Relaxed structures: La2Ti2O7

Biaxial strain was applied to La2Ti2O7 in the (001) plane. Positive strain is tensile. The atoms and the rest of the lattice relaxed, so that the only stress is the imposed one.

La2Ti2O7 (Cmc21), +1% biaxial strain in the (001) plane, relaxed in r2SCAN:
{"group": "Cmc2_1", "cell": {"a": 3.953, "b": 25.856, "c": 5.518}, "sites": [["La", "4a", 0, 0.2964, 0.834], ["La", "4a", 0, 0.4467, 0.2529], ["O", "4a", 0, 0.0106, 0.5265], ["O", "4a", 0, 0.0924, 0.9423], ["O", "4a", 0, 0.1149, 0.454], ["O", "4a", 0, 0.2026, 0.0601], ["O", "4a", 0, 0.2185, 0.5777], ["O", "4a", 0, 0.3461, 0.2577], ["O", "4a", 0, 0.4511, 0.7352], ["Ti", "4a", 0, 0.0593, 0.2603], ["Ti", "4a", 0, 0.1621, 0.7949]]}

La2Ti2O7 (Cmc21), +1% biaxial strain in the (001) plane, relaxed in PBEsol:
{"group": "Cmc2_1", "cell": {"a": 3.931, "b": 25.679, "c": 5.472}, "sites": [["La", "4a", 0, 0.2955, 0.8334], ["La", "4a", 0, 0.4464, 0.2508], ["O", "4a", 0, 0.0106, 0.5322], ["O", "4a", 0, 0.0922, 0.9422], ["O", "4a", 0, 0.1148, 0.4564], ["O", "4a", 0, 0.2033, 0.0597], ["O", "4a", 0, 0.2188, 0.575], ["O", "4a", 0, 0.3461, 0.2555], ["O", "4a", 0, 0.4517, 0.7371], ["Ti", "4a", 0, 0.0588, 0.2605], ["Ti", "4a", 0, 0.1619, 0.7928]]}

La2Ti2O7 (Cmc21), +2% biaxial strain in the (001) plane, relaxed in r2SCAN:
{"group": "Cmc2_1", "cell": {"a": 3.992, "b": 26.112, "c": 5.468}, "sites": [["La", "4a", 0, 0.295, 0.829], ["La", "4a", 0, 0.446, 0.2506], ["O", "4a", 0, 0.0103, 0.5322], ["O", "4a", 0, 0.0924, 0.9449], ["O", "4a", 0, 0.1131, 0.4594], ["O", "4a", 0, 0.2026, 0.0568], ["O", "4a", 0, 0.2176, 0.5729], ["O", "4a", 0, 0.3459, 0.2577], ["O", "4a", 0, 0.4518, 0.7394], ["Ti", "4a", 0, 0.0582, 0.2613], ["Ti", "4a", 0, 0.1612, 0.7915]]}

La2Ti2O7 (Cmc21), +2% biaxial strain in the (001) plane, relaxed in PBEsol:
{"group": "Cmc2_1", "cell": {"a": 3.97, "b": 25.933, "c": 5.425}, "sites": [["La", "4a", 0, 0.2938, 0.8273], ["La", "4a", 0, 0.4456, 0.2475], ["O", "4a", 0, 0.0103, 0.5395], ["O", "4a", 0, 0.0924, 0.9458], ["O", "4a", 0, 0.1128, 0.4629], ["O", "4a", 0, 0.2036, 0.0551], ["O", "4a", 0, 0.2178, 0.569], ["O", "4a", 0, 0.346, 0.2555], ["O", "4a", 0, 0.4524, 0.7427], ["Ti", "4a", 0, 0.0575, 0.2613], ["Ti", "4a", 0, 0.161, 0.7888]]}

La2Ti2O7 (Cmc21), +3% biaxial strain in the (001) plane, relaxed in r2SCAN:
{"group": "Cmc2_1", "cell": {"a": 4.031, "b": 26.368, "c": 5.425}, "sites": [["La", "4a", 0, 0.2936, 0.824], ["La", "4a", 0, 0.4454, 0.2495], ["O", "4a", 0, 0.0102, 0.5378], ["O", "4a", 0, 0.0926, 0.9478], ["O", "4a", 0, 0.1115, 0.4642], ["O", "4a", 0, 0.2028, 0.0531], ["O", "4a", 0, 0.2167, 0.568], ["O", "4a", 0, 0.3459, 0.2573], ["O", "4a", 0, 0.4525, 0.7429], ["Ti", "4a", 0, 0.0571, 0.2625], ["Ti", "4a", 0, 0.1604, 0.7884]]}

La2Ti2O7 (Cmc21), +3% biaxial strain in the (001) plane, relaxed in PBEsol:
{"group": "Cmc2_1", "cell": {"a": 4.008, "b": 26.188, "c": 5.383}, "sites": [["La", "4a", 0, 0.2924, 0.8217], ["La", "4a", 0, 0.4448, 0.2461], ["O", "4a", 0, 0.0103, 0.546], ["O", "4a", 0, 0.0925, 0.9494], ["O", "4a", 0, 0.1111, 0.4682], ["O", "4a", 0, 0.2039, 0.0508], ["O", "4a", 0, 0.2169, 0.5637], ["O", "4a", 0, 0.3459, 0.2553], ["O", "4a", 0, 0.4531, 0.7466], ["Ti", "4a", 0, 0.0563, 0.2624], ["Ti", "4a", 0, 0.1602, 0.7853]]}

La2Ti2O7 (Cmc21), +3% biaxial strain in the (001) plane, other dimensions held, relaxed in r2SCAN:
{"group": "Cmc2_1", "cell": {"a": 4.031, "b": 26.368, "c": 5.571}, "sites": [["La", "4a", 0, 0.2938, 0.839], ["La", "4a", 0, 0.4468, 0.2585], ["O", "4a", 0, 0.0109, 0.5237], ["O", "4a", 0, 0.0923, 0.9418], ["O", "4a", 0, 0.1128, 0.4552], ["O", "4a", 0, 0.2017, 0.0565], ["O", "4a", 0, 0.2171, 0.5776], ["O", "4a", 0, 0.3464, 0.2535], ["O", "4a", 0, 0.4522, 0.7302], ["Ti", "4a", 0, 0.0586, 0.2639], ["Ti", "4a", 0, 0.1605, 0.7957]]}

La2Ti2O7 (Cmc21), +3% biaxial strain in the (001) plane, other dimensions held, relaxed in PBEsol:
{"group": "Cmc2_1", "cell": {"a": 4.008, "b": 26.188, "c": 5.53}, "sites": [["La", "4a", 0, 0.2921, 0.8352], ["La", "4a", 0, 0.4463, 0.2556], ["O", "4a", 0, 0.0105, 0.5322], ["O", "4a", 0, 0.0924, 0.9448], ["O", "4a", 0, 0.1119, 0.4619], ["O", "4a", 0, 0.2028, 0.0526], ["O", "4a", 0, 0.2172, 0.572], ["O", "4a", 0, 0.3466, 0.2504], ["O", "4a", 0, 0.453, 0.735], ["Ti", "4a", 0, 0.0576, 0.2649], ["Ti", "4a", 0, 0.1601, 0.791]]}
